Relaxed structures: NbWAlC

In NbWAlC, one C atom in 8 was replaced by B or N. All runs used one cell of 32 atoms, in which the atoms and the lattice relaxed.

NbWAlC (P-6m2), relaxed in PBE (VASP):
{"group": "P-6m2", "cell": {"a": 3.073, "c": 13.692}, "sites": [["Al", "1d", "1/3", "2/3", 0.5], ["Al", "1e", "2/3", "1/3", 0], ["C", "2g", 0, 0, 0.2426], ["Nb", "2i", "2/3", "1/3", 0.3354], ["W", "2h", "1/3", "2/3", 0.157]]}

B substituting for C in NbWAlC (P-6m2), 1 in 8, relaxed in PBE (VASP):
{"group": "P3m1", "cell": {"a": 6.168, "c": 13.662}, "sites": [["Al", "1b", "1/3", "2/3", 0.0006], ["Al", "1c", "2/3", "1/3", 0.4991], ["Al", "3d", 0.1671, 0.3342, 0.4998], ["Al", "3d", 0.3348, 0.1674, 0.0004], ["B", "1a", 0, 0, 0.7569], ["C", "1a", 0, 0, 0.2426], ["C", "3d", 0.0002, 0.5001, 0.2427], ["C", "3d", 0.0002, 0.5001, 0.7574], ["Nb", "1b", "1/3", "2/3", 0.3351], ["Nb", "1b", "1/3", "2/3", 0.6651], ["Nb", "3d", 0.3332, 0.1666, 0.3353], ["Nb", "3d", 0.3364, 0.1682, 0.6636], ["W", "1c", "2/3", "1/3", 0.1578], ["W", "1c", "2/3", "1/3", 0.8422], ["W", "3d", 0.1667, 0.3334, 0.1573], ["W", "3d", 0.1682, 0.3364, 0.8437]]}

N substituting for C in NbWAlC (P-6m2), 1 in 8, relaxed in PBE (VASP):
{"group": "P3m1", "cell": {"a": 6.121, "c": 13.763}, "sites": [["Al", "1b", "1/3", "2/3", 0.0001], ["Al", "1c", "2/3", "1/3", 0.5002], ["Al", "3d", 0.1666, 0.3333, 0.4998], ["Al", "3d", 0.3339, 0.1669, 0.0001], ["C", "1a", 0, 0, 0.2425], ["C", "3d", 0, 0.5, 0.2427], ["C", "3d", 0.5001, 0.0002, 0.7571], ["N", "1a", 0, 0, 0.7579], ["Nb", "1b", "1/3", "2/3", 0.3355], ["Nb", "1b", "1/3", "2/3", 0.664], ["Nb", "3d", 0.3334, 0.1667, 0.3355], ["Nb", "3d", 0.3336, 0.1668, 0.6637], ["W", "1c", "2/3", "1/3", 0.1574], ["W", "1c", "2/3", "1/3", 0.8427], ["W", "3d", 0.1668, 0.3336, 0.157], ["W", "3d", 0.1682, 0.3365, 0.844]]}
